Trigonal HfPt3Se5Te3 from first principles

The starting structure is that of PtSe2 (P-3m1), with 1/4 of the Pt replaced by Hf and 3/8 of the Se replaced by Te in one ordered arrangement.

We optimised the atoms and lattice with plane-wave r2SCAN+rVV10 in VASP, keeping the symmetry. We then ran LDA (GPAW) on the result. For comparison we relaxed it with rev-vdW-DF2 (VASP).

Computing times, on virtual CPUs of a shared Intel Xeon server
Method | k-points | One run
r2SCAN+rVV10 (VASP) | 9×9×2 | not given
rev-vdW-DF2 (VASP) | 9×9×2 | not given
LDA (GPAW) | 9×9×2 | 5.2 min on 2 CPUs
SCAN+rVV10 (VASP) | 9×9×2 | not given
LAK (VASP) | 9×9×2 | not given
HSE06 (VASP) | 5×5×1 | not given
HSEsol (VASP) | 5×5×1 | not given
One run is the wall time to compute the 12-atom cell from scratch, at fixed geometry with those k-points, plus any analysis of its bands, orbitals and charges, which differs between methods.

The density of states is a broadened average over interpolated bands, and can be 20% or more from the value at the Fermi level itself.

Formation energy (eV/atom): r2SCAN+rVV10 gives −0.554, rev-vdW-DF2 gives −0.471
Volume per atom (Å³): r2SCAN+rVV10 gives 23.69, rev-vdW-DF2 gives 23.26
Density of states within 0.4 eV of E_F (states/eV per atom): r2SCAN+rVV10 gives 0.29, rev-vdW-DF2 gives 0.34, LDA gives 0.33

It has no band gap in r2SCAN+rVV10.

The crystal is trigonal (P3m1). Its primitive cell in extended XYZ format, in Å:
12
Lattice="3.8254 0 0 -1.9127 3.3129 0 0 0 22.4341" pbc="T T T"
Se 0 2.209 0.901
Se 1.913 1.104 10.408
Se 1.913 1.104 15.352
Se 0 2.209 12.911
Se 1.913 1.104 20.826
Te 1.913 1.104 3.843
Te 0 2.209 7.458
Te 0 2.209 18.081
Hf 0 0 5.652
Pt 0 0 22.072
Pt 0 0 11.665
Pt 0 0 16.653